Relaxed structures: Cs2SnBrI5

In Cs2SnBrI5, every Sn atom was replaced by Ge or Pb. Each began in the structure of Cs2SnBrI5, and the atoms and the lattice relaxed within its symmetry.

Cs2GeBrI5 (I4mm), relaxed in PBEsol (GPAW):
{"group": "I4mm", "cell": {"a": 7.883, "c": 11.455}, "sites": [["Br", "2a", 0, 0, 0.2236], ["Cs", "4b", 0, 0.5, 0.2513], ["Ge", "2a", 0, 0, 0.0031], ["I", "2a", 0, 0, 0.7601], ["I", "8c", 0.2472, 0.2472, 0.0027]]}

Cs2GeBrI5 (I4mm), held on the lattice of Cs2SnBrI5, relaxed in PBEsol (GPAW):
{"group": "I4mm", "cell": {"a": 8.12, "c": 11.441}, "sites": [["Br", "2a", 0, 0, 0.2226], ["Cs", "4b", 0, 0.5, 0.2512], ["Ge", "2a", 0, 0, 0.0033], ["I", "2a", 0, 0, 0.76], ["I", "8c", 0.2406, 0.2406, 0.0029]]}
